Relaxed structures: Hf3Zr2Se6Te4

In Hf3Zr2Se6Te4, one Zr atom in 6 (site 1 of 2) was replaced by V, Sn or Ta. All runs used one cell of 45 atoms, in which the atoms and the lattice relaxed.

Hf3Zr2Se6Te4 (P3m1), relaxed in r2SCAN+D3(BJ):
{"group": "P3m1", "cell": {"a": 3.84, "c": 32.227}, "sites": [["Hf", "1a", 0, 0, 0.0061], ["Hf", "1a", 0, 0, 0.2088], ["Hf", "1a", 0, 0, 0.3992], ["Se", "1b", "1/3", "2/3", 0.1615], ["Se", "1b", "1/3", "2/3", 0.3521], ["Se", "1b", "1/3", "2/3", 0.5415], ["Se", "1b", "1/3", "2/3", 0.7439], ["Se", "1c", "2/3", "1/3", 0.2558], ["Se", "1c", "2/3", "1/3", 0.4463], ["Te", "1b", "1/3", "2/3", 0.9503], ["Te", "1c", "2/3", "1/3", 0.062], ["Te", "1c", "2/3", "1/3", 0.646], ["Te", "1c", "2/3", "1/3", 0.8484], ["Zr", "1a", 0, 0, 0.5878], ["Zr", "1a", 0, 0, 0.7903]]}

Hf3Zr2Se6Te4 (P3m1), relaxed in rVV10:
{"group": "P3m1", "cell": {"a": 3.875, "c": 32.287}, "sites": [["Hf", "1a", 0, 0, 0.0068], ["Hf", "1a", 0, 0, 0.2092], ["Hf", "1a", 0, 0, 0.3989], ["Se", "1b", "1/3", "2/3", 0.2572], ["Se", "1b", "1/3", "2/3", 0.447], ["Se", "1c", "2/3", "1/3", 0.1609], ["Se", "1c", "2/3", "1/3", 0.3508], ["Se", "1c", "2/3", "1/3", 0.54], ["Se", "1c", "2/3", "1/3", 0.7427], ["Te", "1b", "1/3", "2/3", 0.0637], ["Te", "1b", "1/3", "2/3", 0.6464], ["Te", "1b", "1/3", "2/3", 0.8493], ["Te", "1c", "2/3", "1/3", 0.9498], ["Zr", "1a", 0, 0, 0.5871], ["Zr", "1a", 0, 0, 0.79]]}

V substituting for Zr (site 1 of 2) in Hf3Zr2Se6Te4 (P3m1), 1 in 6, spin-polarized, relaxed in r2SCAN+D3(BJ):
{"group": "P31m", "cell": {"a": 6.611, "c": 32.26}, "sites": [["Hf", "1a", 0, 0, 0.0062], ["Hf", "1a", 0, 0, 0.2092], ["Hf", "1a", 0, 0, 0.4], ["Hf", "2b", "1/3", "2/3", 0.0062], ["Hf", "2b", "1/3", "2/3", 0.2092], ["Hf", "2b", "1/3", "2/3", 0.3999], ["Se", "3c", 0, 0.3333, 0.2564], ["Se", "3c", 0, 0.3336, 0.4472], ["Se", "3c", 0, 0.6666, 0.743], ["Se", "3c", 0, 0.6667, 0.1616], ["Se", "3c", 0, 0.6668, 0.3524], ["Se", "3c", 0, 0.683, 0.5428], ["Te", "3c", 0, 0.3274, 0.6445], ["Te", "3c", 0, 0.3333, 0.8481], ["Te", "3c", 0, "1/3", 0.0623], ["Te", "3c", 0, 0.6667, 0.9501], ["V", "1a", 0, 0, 0.5903], ["Zr", "1a", 0, 0, 0.7894], ["Zr", "2b", "1/3", "2/3", 0.5852], ["Zr", "2b", "1/3", "2/3", 0.7894]]}

V substituting for Zr (site 1 of 2) in Hf3Zr2Se6Te4 (P3m1), 1 in 6, spin-polarized, relaxed in rVV10:
{"group": "P31m", "cell": {"a": 6.677, "c": 32.277}, "sites": [["Hf", "1a", 0, 0, 0.0065], ["Hf", "1a", 0, 0, 0.2097], ["Hf", "1a", 0, 0, 0.4], ["Hf", "2b", "1/3", "2/3", 0.0066], ["Hf", "2b", "1/3", "2/3", 0.2097], ["Hf", "2b", "1/3", "2/3", 0.3999], ["Se", "3c", 0, 0.3333, 0.2579], ["Se", "3c", 0, 0.3336, 0.4482], ["Se", "3c", 0, 0.6665, 0.7415], ["Se", "3c", 0, 0.6667, 0.1611], ["Se", "3c", 0, 0.6668, 0.3515], ["Se", "3c", 0, 0.6844, 0.5417], ["Te", "3c", 0, 0.3252, 0.6447], ["Te", "3c", 0, 0.3333, 0.8486], ["Te", "3c", 0, 0.3333, 0.0638], ["Te", "3c", 0, 0.6667, 0.9493], ["V", "1a", 0, 0, 0.5896], ["Zr", "1a", 0, 0, 0.7889], ["Zr", "2b", "1/3", "2/3", 0.585], ["Zr", "2b", "1/3", "2/3", 0.789]]}

Sn substituting for Zr (site 1 of 2) in Hf3Zr2Se6Te4 (P3m1), 1 in 6, relaxed in r2SCAN+D3(BJ):
{"group": "P31m", "cell": {"a": 6.673, "c": 32.292}, "sites": [["Hf", "1a", 0, 0, 0.0065], ["Hf", "1a", 0, 0, 0.2085], ["Hf", "1a", 0, 0, 0.3983], ["Hf", "2b", "1/3", "2/3", 0.0065], ["Hf", "2b", "1/3", "2/3", 0.2085], ["Hf", "2b", "1/3", "2/3", 0.3981], ["Se", "3c", 0, 0.3333, 0.2552], ["Se", "3c", 0, 0.3338, 0.445], ["Se", "3c", 0, 0.6665, 0.7454], ["Se", "3c", 0, 0.6667, 0.1615], ["Se", "3c", 0, 0.667, 0.3513], ["Se", "3c", 0, 0.6756, 0.5411], ["Sn", "1a", 0, 0, 0.5968], ["Te", "3c", 0, 0.3331, 0.8493], ["Te", "3c", 0, 0.3333, 0.0621], ["Te", "3c", 0, 0.361, 0.6458], ["Te", "3c", 0, 0.6666, 0.951], ["Zr", "1a", 0, 0, 0.7913], ["Zr", "2b", "1/3", "2/3", 0.5833], ["Zr", "2b", "1/3", "2/3", 0.7915]]}

Sn substituting for Zr (site 1 of 2) in Hf3Zr2Se6Te4 (P3m1), 1 in 6, relaxed in rVV10:
{"group": "P31m", "cell": {"a": 6.742, "c": 32.373}, "sites": [["Hf", "1a", 0, 0, 0.0074], ["Hf", "1a", 0, 0, 0.2088], ["Hf", "1a", 0, 0, 0.3976], ["Hf", "2b", "1/3", "2/3", 0.0074], ["Hf", "2b", "1/3", "2/3", 0.2088], ["Hf", "2b", "1/3", "2/3", 0.3974], ["Se", "3c", 0, 0.3333, 0.2564], ["Se", "3c", 0, 0.3338, 0.4452], ["Se", "3c", 0, 0.6666, 0.745], ["Se", "3c", 0, 0.6667, 0.1609], ["Se", "3c", 0, 0.6669, 0.3497], ["Se", "3c", 0, 0.6705, 0.5386], ["Sn", "1a", 0, 0, 0.5977], ["Te", "3c", 0, 0.3331, 0.8508], ["Te", "3c", 0, 0.3333, 0.0639], ["Te", "3c", 0, 0.3764, 0.6465], ["Te", "3c", 0, 0.6667, 0.9509], ["Zr", "1a", 0, 0, 0.7917], ["Zr", "2b", "1/3", "2/3", 0.5811], ["Zr", "2b", "1/3", "2/3", 0.7919]]}

Ta substituting for Zr (site 1 of 2) in Hf3Zr2Se6Te4 (P3m1), 1 in 6, relaxed in r2SCAN+D3(BJ):
{"group": "P31m", "cell": {"a": 6.614, "c": 32.236}, "sites": [["Hf", "1a", 0, 0, 0.0059], ["Hf", "1a", 0, 0, 0.209], ["Hf", "1a", 0, 0, 0.3999], ["Hf", "2b", "1/3", "2/3", 0.0059], ["Hf", "2b", "1/3", "2/3", 0.209], ["Hf", "2b", "1/3", "2/3", 0.3999], ["Se", "3c", 0, 0.3333, 0.2563], ["Se", "3c", 0, 0.3334, 0.4473], ["Se", "3c", 0, 0.6667, 0.1615], ["Se", "3c", 0, 0.6667, 0.7428], ["Se", "3c", 0, 0.6667, 0.3525], ["Se", "3c", 0, 0.6804, 0.5419], ["Ta", "1a", 0, 0, 0.5891], ["Te", "3c", 0, 0.3273, 0.6454], ["Te", "3c", 0, 0.3333, 0.062], ["Te", "3c", 0, 0.3334, 0.848], ["Te", "3c", 0, 0.6667, 0.9498], ["Zr", "1a", 0, 0, 0.7896], ["Zr", "2b", "1/3", "2/3", 0.5876], ["Zr", "2b", "1/3", "2/3", 0.7896]]}

Ta substituting for Zr (site 1 of 2) in Hf3Zr2Se6Te4 (P3m1), 1 in 6, relaxed in rVV10:
{"group": "P31m", "cell": {"a": 6.675, "c": 32.32}, "sites": [["Hf", "1a", 0, 0, 0.0066], ["Hf", "1a", 0, 0, 0.2095], ["Hf", "1a", 0, 0, 0.3995], ["Hf", "2b", "1/3", "2/3", 0.0066], ["Hf", "2b", "1/3", "2/3", 0.2094], ["Hf", "2b", "1/3", "2/3", 0.3995], ["Se", "3c", 0, 0.3333, 0.2577], ["Se", "3c", 0, 0.3334, 0.4479], ["Se", "3c", 0, 0.6667, 0.1609], ["Se", "3c", 0, 0.6667, 0.3512], ["Se", "3c", 0, 0.6667, 0.7418], ["Se", "3c", 0, 0.6794, 0.5403], ["Ta", "1a", 0, 0, 0.5882], ["Te", "3c", 0, 0.3278, 0.6458], ["Te", "3c", 0, 0.3333, 0.0638], ["Te", "3c", 0, 0.3334, 0.8489], ["Te", "3c", 0, 0.6667, 0.9494], ["Zr", "1a", 0, 0, 0.7895], ["Zr", "2b", "1/3", "2/3", 0.5869], ["Zr", "2b", "1/3", "2/3", 0.7894]]}
